Ti2NF2I (Pmmm)

Ti2NF2I was modelled from Ti2NF2Br (Pmmm; itself made from TiOF by substitution) by replacing Br by I.

Method
We optimised the atoms and lattice with plane-wave PBEsol in Quantum ESPRESSO, keeping the symmetry. For comparison we relaxed it with the machine-learned potential SevenNet-0.

Computing times, on virtual CPUs of a shared server
Method | k-points | One run
PBEsol (Quantum ESPRESSO) | 12×9×5 | 1.8 min on 2 CPUs
r2SCAN+rVV10 (VASP) | 12×9×5 | not given
SevenNet-0 | n/a | under 1 s on 1 CPU
One run is the wall time to compute the 6-atom cell from scratch, at fixed geometry with those k-points, plus any analysis of its bands, orbitals and charges, which differs between methods.

A machine-learned potential finds that this structure, once disturbed, distorts and gains at least 84 meV per atom. The density of states is a broadened average over interpolated bands, and can be 20% or more from the value at the Fermi level itself. The formation energy's elemental references include the I2 molecule.

Structure
The crystal is orthorhombic (Pmmm). Its primitive cell in POSCAR format:
Ti2NF2I
1.0
3.2191 0 0
0 3.9038 0
0 0 7.3052
N F Ti I
1 2 2 1
Direct
0.5 0 0
0 0.5 0.7988
0 0.5 0.2012
0 0 0.8298
0 0 0.1702
0.5 0 0.5

Properties
Property | PBEsol | SevenNet-0
Formation energy (eV/atom) | −2.086 | −2.037
Volume per atom (Å³) | 15.30 | 15.77
Bulk modulus (GPa) | n/a | 102
Density of states at E_F (states/eV per atom) | 0.37 | n/a

It has no band gap in PBEsol, and the states at the Fermi level are mainly Ti d.

Stability
At 0 K, SevenNet-0 finds no imaginary vibration in a supercell of 48 atoms.